Relaxed structures: UAu2Sn

In UAu2Sn, one Sn atom in 8 was replaced by Pb or Bi. All runs used one cell of 32 atoms, in which the atoms and the lattice relaxed.

Pb substituting for Sn in UAu2Sn (R-3m), 1 in 8, spin-polarized, relaxed in PBEsol:
{"group": "R-3m", "cell": {"a": 9.845, "c": 24.055}, "sites": [["Au", "6c", 0, 0, 0.1244], ["Au", "6c", 0, 0, 0.3738], ["Au", "18h", 0.0001, 0.5, 0.3756], ["Au", "18h", 0.0038, 0.5019, 0.876], ["Pb", "3b", 0, 0, 0.5], ["Sn", "3a", 0, 0, 0], ["Sn", "9d", 0, 0.5, 0.5], ["Sn", "9e", 0, 0.5, 0], ["U", "6c", 0, 0, 0.2498], ["U", "18h", 0.0003, 0.5002, 0.7498]]}

Bi substituting for Sn in UAu2Sn (R-3m), 1 in 8, spin-polarized, relaxed in PBEsol:
{"group": "R-3m", "cell": {"a": 9.857, "c": 24.065}, "sites": [["Au", "6c", 0, 0, 0.1239], ["Au", "6c", 0, 0, 0.3728], ["Au", "18h", 0.0011, 0.5005, 0.6245], ["Au", "18h", 0.0068, 0.5034, 0.8764], ["Bi", "3b", 0, 0, 0.5], ["Sn", "3a", 0, 0, 0], ["Sn", "9d", 0, 0.5, 0.5], ["Sn", "9e", 0, 0.5, 0], ["U", "6c", 0, 0, 0.2498], ["U", "18h", 0.0004, 0.5002, 0.25]]}
